Cubic TiNbRuMo from first principles

TiNbRuMo was built from TiNbWMo (F-43m; itself made from TiWMo2 by substitution) by replacing W by Ru.

Structure relaxed by PBEsol in the program GPAW. Relaxed separately: the machine-learned potential PET-OMat-S and PBE (VASP).

Computing times, on virtual CPUs of a shared server
Method | k-points | One run
PBEsol (GPAW) | 11×11×11 | 60 s on 2 CPUs
PBE (VASP) | 11×11×11 | not given
r2SCAN (GPAW) | 11×11×11 | 3.6 min on 2 CPUs
PET-OMat-S | n/a | 1.1 s on 1 CPU
One run is the wall time to compute the 4-atom cell from scratch, at fixed geometry with those k-points, plus any analysis of its bands, orbitals and charges, which differs between methods.

The density of states is a broadened average over interpolated bands, and can be 20% or more from the value at the Fermi level itself. The Fermi velocity is from interpolated bands, which at times puts it 10 to 20% too low.

The crystal is cubic (F-43m). Its primitive cell in extended XYZ format, in Å:
4
Lattice="0 3.1205 3.1205 3.1205 0 3.1205 3.1205 3.1205 0" pbc="T T T"
Ti 3.12 3.12 3.12
Nb 4.681 4.681 4.681
Mo 1.56 1.56 1.56
Ru 0 0 0

At 0 K, PET-OMat-S finds no imaginary vibration in a supercell of 32 atoms.

Property | PBEsol | PET-OMat-S | PBE
Formation energy (eV/atom) | −0.133 | −0.116 | n/a
Volume per atom (Å³) | 15.19 | 15.81 | 15.72
Bulk modulus (GPa) | n/a | 201 | n/a
Density of states at E_F (states/eV per atom) | 0.56 | n/a | 0.60
Mean Fermi velocity (10⁵ m/s) | 4.6 | n/a | 4.4

It has no band gap in PBEsol, and the states at the Fermi level are mainly Ti d, Mo d and Ru d.